Computed properties of V4ZnAlN2 (P-6m2)

The starting structure is a calculated one from the Open Quantum Materials Database.

The geometry is from r2SCAN (our DFT code, 500 eV cutoff) under symmetry constraints. Values from the hybrid HSE06 (our DFT code) and PBEsol (our DFT code) follow a separate relaxation.

Computing times, on virtual CPUs of a shared AMD EPYC server
Method | k-points | One run
r2SCAN (our DFT code) | 16×16×3 | 57 s on 1 CPU
PBEsol (our DFT code) | 16×16×3 | 25 s on 1 CPU
TM (VASP) | 16×16×3 | not given
r2SCAN+D3(BJ)-ATM+SOC (our DFT code) | 16×16×3 | 1.7 min on 1 CPU
HSE06 (our DFT code) | 13×13×3 | 36 s on 6 CPUs
HSEsol (our DFT code) | 13×13×3 | 41 s on 6 CPUs
PBEsol+DMFT (w2dynamics) | 18×18×4 | not given
One run is the wall time to compute the 8-atom cell from scratch, at fixed geometry with those k-points, plus any analysis of its bands, orbitals and charges, which differs between methods. DMFT's k-points and times are for primitive cells, which can have fewer atoms, and one run covers its bands and all the iterations of its loop.

The resistivity is only the part that phonons cause in a perfect, ordered crystal, by the Boltzmann equation with harmonic phonons and no thermal expansion. In tests, half of 74 compounds measured 1.1 to 2 times r2SCAN's value, or 1.2 to 2.1 times PBEsol's, in part from their defects. A quarter measured more, carbides often several times as much, and a few about a third less than was computed. The mean over directions is the inverse of the mean conductivity, and is near a polycrystal's value. HSE06 tends to make a metal's bands too wide and its moments too large, so a GGA is often nearer to measurement.

The crystal is hexagonal, P-6m2 (No. 187), with a = 2.851 Å, c = 13.071 Å. Its sites are N 2h (1/3, 2/3, 0.2485); Al 1b (0, 0, 1/2); V 2i (2/3, 1/3, 0.3346), 2g (0, 0, 0.1650); Zn 1e (2/3, 1/3, 0).

Property | Method and value
Formation energy (eV/atom) | r2SCAN gives −0.818, HSE06 gives −0.783, PBEsol gives −0.839
Volume per atom (Å³) | r2SCAN gives 11.50, HSE06 gives 11.36, PBEsol gives 11.37
Resistivity from phonons at 300 K (mean over directions), in μΩ cm | r2SCAN gives 34.4, PBEsol gives 27.4
Bulk modulus (GPa) | PBEsol gives 187

It has no band gap in r2SCAN, and the states at the Fermi level are mainly V d. It has none in HSE06 or HSEsol either. Local-orbital LDA in the program SIESTA disagrees on the formation energy, giving −1.072 eV/atom. Dynamical mean-field theory (PBEsol+DMFT in w2dynamics; U = 5.8 eV and J = 0.64 eV on V d; a static U of 6 eV on N p) describes the paramagnet at 600 K. Such results depend on U and J, and some true Mott insulators stay metals. The paramagnet is a Fermi liquid. It has a mass enhancement of 1.3 and no large unscreened d moment.

At 0 K, r2SCAN finds no imaginary vibration in a supercell of 400 atoms.